WMo4Ni (P3m1)

The starting structure is that of Mo (Fm-3m), with 1/6 of the Mo replaced by Ni and 1/6 of the Mo replaced by W in one ordered arrangement.

PBEsol: plane-wave DFT (VASP), gave the structure
SevenNet-0: machine-learned potential, relaxed for itself

Computing times, on virtual CPUs of a shared Intel Xeon server
Method | k-points | One run
PBEsol (VASP) | 16×16×3 | not given
r2SCAN (Quantum ESPRESSO) | 16×16×3 | 23 min on 8 CPUs
SevenNet-0 | n/a | under 1 s on 1 CPU
One run is the wall time to compute the 6-atom cell from scratch, at fixed geometry with those k-points, plus any analysis of its bands, orbitals and charges, which differs between methods.

A machine-learned potential finds that this structure, once disturbed, distorts and gains at least 323 meV per atom. The properties listed below are for a state with no moment on Ni. The density of states is a broadened average over interpolated bands, and can be 20% or more from the value at the Fermi level itself.

Trigonal, P3m1 (No. 156), with a = 2.722 Å, c = 13.932 Å
Ni 1c (2/3, 1/3, 0.3336)
Mo 1b (1/3, 2/3, 0.1819), 1a (0, 0, 0.4856), 1b (1/3, 2/3, 0.6600), 1c (2/3, 1/3, 0.8325)
W 1a (0, 0, 0.0064)

Method | Formation energy (eV/atom) | Volume per atom (Å³) | Density of states at E_F (states/eV per atom)
PBEsol | 0.366 | 14.90 | 1.02
SevenNet-0 | 0.048 | 15.11 | n/a

It has no band gap in PBEsol, and the states at the Fermi level are mainly Mo d. The force field EAM disagrees on the volume per atom, giving 16.53 Å³.

At 0 K, SevenNet-0 finds it unstable, with imaginary vibration at the zone centre (down to 27i cm⁻¹). In PBEsol it is unstable against its elements.